Computed properties of LaCuIn2 (Cmcm)

The starting structure is a calculated one from the Alexandria database (agm002146612).

How was it computed?
Structure relaxed by r2SCAN in our DFT code. Also run on that structure: the hybrid HISS (our DFT code). Relaxed separately: PBEsol (our DFT code) and the machine-learned potential PET-OMat-S.

Computing times, on virtual CPUs of a shared AMD EPYC server
Method | k-points | One run
r2SCAN (our DFT code) | 10×10×6 | 2.4 min on 1 CPU
r2SCAN (VASP) | 10×10×6 | not given
PBEsol (our DFT code) | 10×10×6 | 89 s on 1 CPU
rMS-RPBEl (VASP) | 10×10×6 | not given
r2SCAN+SOC (our DFT code) | 10×10×6 | 89 s on 4 CPUs
HSE06 (our DFT code) | 10×10×6 | 52 s on 16 CPUs
HISS (our DFT code) | 10×10×6 | 62 s on 16 CPUs
PET-OMat-S | n/a | under 1 s on 1 CPU
One run is the wall time to compute the 8-atom cell from scratch, at fixed geometry with those k-points, plus any analysis of its bands, orbitals and charges, which differs between methods.

HISS tends to make a metal's bands too wide and its moments too large, so a GGA is often nearer to measurement. HISS is a doubly range-separated hybrid on PBE, with exact exchange only at middle range. The density of states is a broadened average over interpolated bands, and can be 20% or more from the value at the Fermi level itself.

Where are the atoms?
The crystal is orthorhombic (Cmcm). Its primitive cell in extended XYZ format, in Å:
8
Lattice="2.2371 -5.7115 0 2.2371 5.7115 0 0 0 7.3853" pbc="T T T"
Cu 2.237 3.271 1.846
Cu 2.237 -3.271 5.539
In 2.237 -1.704 0.375
In 2.237 1.704 7.01
In 2.237 1.704 4.068
In 2.237 -1.704 3.317
La 2.237 -4.983 1.846
La 2.237 4.983 5.539

What is known of its stability?
At 0 K, PBEsol finds no imaginary vibration at the zone centre.

What does the calculation predict?
Property | Method and value
Formation energy (eV/atom) | r2SCAN gives −0.459, PBEsol gives −0.390, PET-OMat-S gives −0.380
Volume per atom (Å³) | r2SCAN gives 23.59, PBEsol gives 22.66, PET-OMat-S gives 23.79
Bulk modulus (GPa) | PBEsol gives 70, PET-OMat-S gives 61
Density of states at E_F (states/eV per atom) | r2SCAN gives 0.40, PBEsol gives 0.41, HISS gives 0.33
Shear modulus (GPa) | PBEsol gives 25, PET-OMat-S gives 24
Debye temperature from elasticity (K) | PBEsol gives 211, PET-OMat-S gives 208

It has no band gap in r2SCAN, and the states at the Fermi level are mainly La d and In p. It has none in HSE06 or HISS either.